Relaxed structures: PbHfO3

In PbHfO3, every Hf atom was replaced by Ti or Sn. Each began in the structure of PbHfO3, and the atoms and the lattice relaxed within its symmetry.

PbHfO3 (C2/m), relaxed in HSE06 (our DFT code):
{"group": "C2/m", "cell": {"a": 11.022, "b": 3.993, "c": 7.009, "beta": 96.98}, "sites": [["Hf", "4i", 0.1324, 0.5, 0.9134], ["O", "4i", 0.0527, 0.5, 0.1775], ["O", "4i", 0.1736, 0, 0.9625], ["O", "4i", 0.1789, 0.5, 0.6402], ["Pb", "4i", 0.1227, 0, 0.3852]]}

PbHfO3 (C2/m), relaxed in PBEsol (our DFT code):
{"group": "C2/m", "cell": {"a": 11.009, "b": 3.973, "c": 6.929, "beta": 96.89}, "sites": [["Hf", "4i", 0.1321, 0.5, 0.9136], ["O", "4i", 0.0524, 0.5, 0.1796], ["O", "4i", 0.1733, 0, 0.9644], ["O", "4i", 0.1764, 0.5, 0.636], ["Pb", "4i", 0.1222, 0, 0.3887]]}

PbHfO3 (C2/m), relaxed in r2SCAN (our DFT code):
{"group": "C2/m", "cell": {"a": 10.99, "b": 3.993, "c": 6.997, "beta": 97.24}, "sites": [["Hf", "4i", 0.1321, 0.5, 0.9127], ["O", "4i", 0.0536, 0.5, 0.1781], ["O", "4i", 0.1729, 0, 0.9618], ["O", "4i", 0.1775, 0.5, 0.6387], ["Pb", "4i", 0.122, 0, 0.3863]]}

PbHfO3 (C2/m), relaxed in N12 (VASP):
{"group": "C2/m", "cell": {"a": 10.963, "b": 3.934, "c": 6.957, "beta": 96.83}, "sites": [["Hf", "4i", 0.1322, 0.5, 0.9138], ["O", "4i", 0.0513, 0.5, 0.1765], ["O", "4i", 0.1739, 0, 0.9638], ["O", "4i", 0.1764, 0.5, 0.6411], ["Pb", "4i", 0.1222, 0, 0.3863]]}

PbHfO3 (C2/m), relaxed in r2SCAN+rVV10 (our DFT code):
{"group": "C2/m", "cell": {"a": 10.927, "b": 3.991, "c": 6.953, "beta": 97.54}, "sites": [["Hf", "4i", 0.132, 0.5, 0.912], ["O", "4i", 0.0548, 0.5, 0.179], ["O", "4i", 0.1723, 0, 0.9608], ["O", "4i", 0.1768, 0.5, 0.6365], ["Pb", "4i", 0.1213, 0, 0.3871]]}

PbHfO3 (C2/m), relaxed in BLYP (SIESTA):
{"group": "C2/m", "cell": {"a": 11.376, "b": 4.025, "c": 7.153, "beta": 96.25}, "sites": [["Hf", "4i", 0.132, 0.5, 0.9143], ["O", "4i", 0.0487, 0.5, 0.1765], ["O", "4i", 0.1746, 0.5, 0.6408], ["O", "4i", 0.1747, 0, 0.9662], ["Pb", "4i", 0.1229, 0, 0.3869]]}

PbTiO3 (C2/m), relaxed in HSE06 (our DFT code):
{"group": "C2/m", "cell": {"a": 10.079, "b": 3.807, "c": 7.512, "beta": 98.45}, "sites": [["O", "4i", 0.0552, 0.5, 0.1632], ["O", "4i", 0.1669, 0, 0.9642], ["O", "4i", 0.1733, 0.5, 0.6867], ["Pb", "4i", 0.1094, 0, 0.3422], ["Ti", "4i", 0.1381, 0.5, 0.9131]]}

PbTiO3 (C2/m), relaxed in PBEsol (our DFT code):
{"group": "C2/m", "cell": {"a": 10.163, "b": 3.81, "c": 7.113, "beta": 98.44}, "sites": [["O", "4i", 0.0554, 0.5, 0.1683], ["O", "4i", 0.1676, 0, 0.9638], ["O", "4i", 0.1681, 0.5, 0.6656], ["Pb", "4i", 0.1129, 0, 0.3602], ["Ti", "4i", 0.1361, 0.5, 0.9121]]}

PbTiO3 (C2/m), relaxed in N12 (VASP):
{"group": "C2/m", "cell": {"a": 10.18, "b": 3.79, "c": 7.197, "beta": 98.38}, "sites": [["O", "4i", 0.054, 0.5, 0.167], ["O", "4i", 0.168, 0, 0.9647], ["O", "4i", 0.1694, 0.5, 0.6711], ["Pb", "4i", 0.1123, 0, 0.3547], ["Ti", "4i", 0.1362, 0.5, 0.9114]]}

PbTiO3 (C2/m), relaxed in BLYP (SIESTA):
{"group": "C2/m", "cell": {"a": 10.607, "b": 3.864, "c": 7.367, "beta": 97.74}, "sites": [["O", "4i", 0.0494, 0.5, 0.1665], ["O", "4i", 0.1687, 0.5, 0.6704], ["O", "4i", 0.1696, 0, 0.9665], ["Pb", "4i", 0.1131, 0, 0.3557], ["Ti", "4i", 0.1363, 0.5, 0.9099]]}

PbSnO3 (C2/m), relaxed in HSE06 (our DFT code):
{"group": "C2/m", "cell": {"a": 10.77, "b": 4.027, "c": 6.993, "beta": 97.3}, "sites": [["O", "4i", 0.0585, 0.5, 0.1749], ["O", "4i", 0.1733, 0, 0.9633], ["O", "4i", 0.1773, 0.5, 0.6437], ["Pb", "4i", 0.1203, 0, 0.3762], ["Sn", "4i", 0.1334, 0.5, 0.9146]]}

PbSnO3 (C2/m), relaxed in PBEsol (our DFT code):
{"group": "C2/m", "cell": {"a": 10.825, "b": 4.041, "c": 6.891, "beta": 97.29}, "sites": [["O", "4i", 0.0589, 0.5, 0.179], ["O", "4i", 0.1733, 0, 0.9649], ["O", "4i", 0.1752, 0.5, 0.6357], ["Pb", "4i", 0.1202, 0, 0.3809], ["Sn", "4i", 0.1329, 0.5, 0.9133]]}

PbSnO3 (C2/m), relaxed in r2SCAN (our DFT code):
{"group": "C2/m", "cell": {"a": 10.757, "b": 4.041, "c": 6.968, "beta": 97.66}, "sites": [["O", "4i", 0.0598, 0.5, 0.1763], ["O", "4i", 0.1727, 0, 0.962], ["O", "4i", 0.1758, 0.5, 0.6405], ["Pb", "4i", 0.1198, 0, 0.3784], ["Sn", "4i", 0.1331, 0.5, 0.9138]]}

PbSnO3 (C2/m), relaxed in N12 (VASP):
{"group": "C2/m", "cell": {"a": 10.859, "b": 4.012, "c": 6.915, "beta": 97.04}, "sites": [["O", "4i", 0.0572, 0.5, 0.177], ["O", "4i", 0.1744, 0, 0.9653], ["O", "4i", 0.1762, 0.5, 0.6395], ["Pb", "4i", 0.1209, 0, 0.3808], ["Sn", "4i", 0.133, 0.5, 0.9146]]}

PbSnO3 (C2/m), relaxed in r2SCAN+rVV10 (our DFT code):
{"group": "C2/m", "cell": {"a": 10.691, "b": 4.037, "c": 6.921, "beta": 98.05}, "sites": [["O", "4i", 0.0611, 0.5, 0.1773], ["O", "4i", 0.172, 0, 0.9604], ["O", "4i", 0.1749, 0.5, 0.638], ["Pb", "4i", 0.1192, 0, 0.3798], ["Sn", "4i", 0.1328, 0.5, 0.9128]]}

PbSnO3 (C2/m), relaxed in BLYP (SIESTA):
{"group": "C2/m", "cell": {"a": 11.411, "b": 4.16, "c": 7.042, "beta": 95.79}, "sites": [["O", "4i", 0.0542, 0.5, 0.1809], ["O", "4i", 0.1746, 0.5, 0.6342], ["O", "4i", 0.175, 0, 0.9797], ["Pb", "4i", 0.1226, 0, 0.3783], ["Sn", "4i", 0.1328, 0.5, 0.9148]]}

PbTiO3 (C2/m), held on the lattice of PbHfO3, relaxed in HSE06 (our DFT code):
{"group": "C2/m", "cell": {"a": 11.023, "b": 3.993, "c": 7.009, "beta": 96.97}, "sites": [["O", "4i", 0.0432, 0.5, 0.1696], ["O", "4i", 0.1707, 0, 0.9799], ["O", "4i", 0.1721, 0.5, 0.679], ["Pb", "4i", 0.1171, 0, 0.3308], ["Ti", "4i", 0.1365, 0.5, 0.9153]]}

PbTiO3 (C2/m), held on the lattice of PbHfO3, relaxed in PBEsol (our DFT code):
{"group": "C2/m", "cell": {"a": 11.008, "b": 3.974, "c": 6.929, "beta": 96.89}, "sites": [["O", "4i", 0.0431, 0.5, 0.1714], ["O", "4i", 0.1707, 0, 0.9794], ["O", "4i", 0.1711, 0.5, 0.6707], ["Pb", "4i", 0.1183, 0, 0.34], ["Ti", "4i", 0.136, 0.5, 0.9152]]}

PbTiO3 (C2/m), held on the lattice of PbHfO3, relaxed in r2SCAN (our DFT code):
{"group": "C2/m", "cell": {"a": 10.992, "b": 3.994, "c": 6.996, "beta": 97.24}, "sites": [["O", "4i", 0.0437, 0.5, 0.171], ["O", "4i", 0.17, 0, 0.9782], ["O", "4i", 0.1722, 0.5, 0.6739], ["Pb", "4i", 0.1173, 0, 0.3377], ["Ti", "4i", 0.136, 0.5, 0.9145]]}

PbTiO3 (C2/m), held on the lattice of PbHfO3, relaxed in N12 (VASP):
{"group": "C2/m", "cell": {"a": 10.973, "b": 3.933, "c": 6.952, "beta": 96.75}, "sites": [["O", "4i", 0.0414, 0.5, 0.1714], ["O", "4i", 0.1699, 0, 0.9796], ["O", "4i", 0.1725, 0.5, 0.6722], ["Pb", "4i", 0.1172, 0, 0.3385], ["Ti", "4i", 0.1353, 0.5, 0.9132]]}

PbTiO3 (C2/m), held on the lattice of PbHfO3, relaxed in BLYP (SIESTA):
{"group": "C2/m", "cell": {"a": 11.377, "b": 4.025, "c": 7.153, "beta": 96.25}, "sites": [["O", "4i", 0.0373, 0.5, 0.1718], ["O", "4i", 0.1693, 0, 0.981], ["O", "4i", 0.1721, 0.5, 0.6725], ["Pb", "4i", 0.1168, 0, 0.3359], ["Ti", "4i", 0.1343, 0.5, 0.9096]]}
